Relaxed structures: SnO

The amount of As in a sheet of SnO was varied, by putting it in place of one O atom in cells of 32, 16 and 8 atoms. In each cell the atoms and the in-plane lattice relaxed.

A sheet of SnO, relaxed in LDA:
4
Lattice="3.3185 0 0 0 3.6227 0 0 0 15.6891" pbc="T T F"
Sn 2.489 2.694 6.506
O 0.83 1.496 7.163
O 2.489 3.308 8.527
Sn 0.83 0.883 9.183

As substituting for O in a sheet of SnO, 6.25% As, relaxed in LDA:
32
Lattice="-6.6957 7.6117 0 -6.6957 -7.6117 0 0 0 15.6891" pbc="T T F"
Sn -7.506 -1.043 6.429
Sn -4.185 2.781 6.412
Sn -7.559 6.568 6.429
Sn -7.519 -4.815 6.517
Sn -4.185 -1.12 6.536
Sn -10.88 -0.964 6.455
Sn -7.546 2.797 6.517
Sn -4.185 -4.739 6.808
O -9.206 -2.131 7.124
O -5.84 1.633 7.101
O -2.529 1.633 7.101
O -5.859 5.481 7.124
O -5.906 -6.039 7.171
O -5.881 -2.244 7.207
O -2.489 -2.244 7.207
O -9.159 1.572 7.171
O -7.459 -0.279 8.378
O -0.91 -0.279 8.378
O -4.185 3.527 8.382
O -7.633 -4.098 8.506
O -10.88 -0.303 8.454
O -4.185 -0.293 8.462
O -7.432 3.513 8.506
Sn -9.278 -2.888 9.089
Sn -12.594 0.793 9.123
Sn -9.167 0.793 9.123
Sn -5.839 0.921 9.082
Sn -2.53 0.921 9.082
Sn -5.787 4.724 9.089
Sn -6.176 -2.712 9.242
Sn -8.889 4.899 9.242
As -4.185 -4.438 9.579

As substituting for O in a sheet of SnO, 12.5% As, relaxed in LDA:
16
Lattice="0 -7.7573 0 6.7371 3.8787 0 0 0 15.6891" pbc="T T F"
Sn 5.917 -1.097 6.394
Sn 5.873 2.781 6.394
Sn 2.526 -1.078 6.493
Sn 2.526 -4.813 6.749
O 0.835 -6.138 7.077
O 4.218 1.619 7.077
O 0.827 -2.193 7.164
O 4.226 -2.193 7.164
O 5.908 -4.16 8.317
O 5.882 -0.281 8.317
O 2.526 -0.288 8.455
Sn 0.838 -6.886 9.032
Sn 4.215 0.871 9.032
Sn 0.531 -2.773 9.162
Sn 4.521 -2.773 9.162
As 2.526 -4.523 9.525

As substituting for O in a sheet of SnO, 25% As, relaxed in LDA:
8
Lattice="-3.3055 4.2256 0 -3.3055 -4.2256 0 0 0 15.6891" pbc="T T F"
Sn -4.132 -1.067 6.363
Sn -4.132 3.14 6.716
O -2.544 -2.347 6.97
O -2.414 1.879 6.97
O -4.132 -0.083 8.253
Sn -2.476 -3.126 8.927
Sn -2.482 1.099 8.927
As -4.132 3.154 9.631
